Relaxed structures: Pt2NiTe3

Films of Pt2NiTe3 were cut with (001) or (100) faces. Each has the bulk's composition, and bare surfaces. Indices refer to the conventional cell of the ordered crystal (C2/m). The in-plane lattice was held at the bulk's, and all atoms relaxed.

The (001) surface of Pt2NiTe3 (C2/m), 7.6 Å film, relaxed in PBEsol (Quantum ESPRESSO) (doubtful):
12
Lattice="3.9345 0 0 -1.9672 8.585 0 0 0 20.2431" pbc="T T F"
Te 0 6.383 6.477
Pt 1.967 4.663 7.27
Ni 1.967 6.952 8.089
Te 0 3.796 8.707
Te 0 0.583 8.976
Pt 0 6.381 9.569
Pt 1.967 0.298 10.674
Te 1.967 6.097 11.267
Te 1.967 2.883 11.537
Ni 1.967 8.313 12.154
Pt 0 2.017 12.973
Te 1.967 0.297 13.766

The (100) surface of Pt2NiTe3 (C2/m), 8.3 Å film, relaxed in PBEsol (Quantum ESPRESSO) (doubtful):
12
Lattice="3.9345 0 0 0 7.8866 0 0 0 19.2547" pbc="T T F"
Te 0 5.397 6.617
Te 1.967 0.838 7.002
Pt 1.967 3.714 7.042
Ni 0 2.324 7.228
Pt 1.967 0.147 9.53
Te 0 6.302 9.505
Pt 0 1.928 9.725
Te 1.967 3.66 9.75
Ni 1.967 7.637 12.027
Pt 0 6.248 12.212
Te 0 1.237 12.253
Te 1.967 4.564 12.638
